Relaxed structures: ZnTiN2

In ZnTiN2, every Zn atom was replaced by Mg, Cu or Cd. Each began in the structure of ZnTiN2, and the atoms and the lattice relaxed within its symmetry.

ZnTiN2 (Pna21), relaxed in r2SCAN (VASP):
{"group": "Pna2_1", "cell": {"a": 5.66, "b": 6.534, "c": 5.196}, "sites": [["N", "4a", 0.0705, 0.6147, 0.631], ["N", "4a", 0.0894, 0.1348, 0.6065], ["Ti", "4a", 0.0836, 0.6258, 0.0016], ["Zn", "4a", 0.0875, 0.1242, 0.0008]]}

ZnTiN2 (Pna21), relaxed in PBEsol (VASP):
{"group": "Pna2_1", "cell": {"a": 5.635, "b": 6.503, "c": 5.167}, "sites": [["N", "4a", 0.0708, 0.6152, 0.6306], ["N", "4a", 0.0889, 0.1343, 0.6067], ["Ti", "4a", 0.0837, 0.6259, 0.0019], ["Zn", "4a", 0.0875, 0.124, 0.0007]]}

MgTiN2 (Pnma), relaxed in r2SCAN (VASP):
{"group": "Pnma", "cell": {"a": 6.074, "b": 4.255, "c": 7.081}, "sites": [["Mg", "4c", 0.0835, 0.75, 0.8801], ["N", "4c", 0.0712, 0.25, 0.388], ["N", "4c", 0.0961, 0.25, 0.8605], ["Ti", "4c", 0.0776, 0.75, 0.3717]]}

MgTiN2 (Pnma), relaxed in PBEsol (VASP):
{"group": "Pnma", "cell": {"a": 6.061, "b": 4.235, "c": 7.074}, "sites": [["Mg", "4c", 0.0837, 0.75, 0.8803], ["N", "4c", 0.0705, 0.25, 0.3881], ["N", "4c", 0.0974, 0.25, 0.8597], ["Ti", "4c", 0.0767, 0.75, 0.3719]]}

CuTiN2 (Pnma), relaxed in PBEsol (VASP):
{"group": "Pnma", "cell": {"a": 6.047, "b": 4.104, "c": 6.84}, "sites": [["Cu", "4c", 0.1045, 0.75, 0.8842], ["N", "4c", 0.063, 0.25, 0.3773], ["N", "4c", 0.0973, 0.25, 0.874], ["Ti", "4c", 0.0817, 0.75, 0.3678]]}

CdTiN2 (Pna21), relaxed in PBEsol (VASP):
{"group": "Pna2_1", "cell": {"a": 5.834, "b": 6.864, "c": 5.496}, "sites": [["Cd", "4a", 0.0892, 0.1226, 0.9995], ["N", "4a", 0.0522, 0.5982, 0.6526], ["N", "4a", 0.1053, 0.1521, 0.5887], ["Ti", "4a", 0.0762, 0.6257, 0.999]]}

CdTiN2 (Pna21), held on the lattice of ZnTiN2, relaxed in r2SCAN (VASP):
{"group": "Pna2_1", "cell": {"a": 5.66, "b": 6.535, "c": 5.196}, "sites": [["Cd", "4a", 0.0941, 0.118, 0.0023], ["N", "4a", 0.0516, 0.6046, 0.6462], ["N", "4a", 0.1045, 0.1498, 0.591], ["Ti", "4a", 0.0784, 0.6262, 0.0003]]}

CdTiN2 (Pna21), held on the lattice of ZnTiN2, relaxed in PBEsol (VASP):
{"group": "Pna2_1", "cell": {"a": 5.635, "b": 6.503, "c": 5.167}, "sites": [["Cd", "4a", 0.0973, 0.1174, 0.0019], ["N", "4a", 0.0497, 0.606, 0.6459], ["N", "4a", 0.1025, 0.1488, 0.5914], ["Ti", "4a", 0.0797, 0.6262, 0.0006]]}
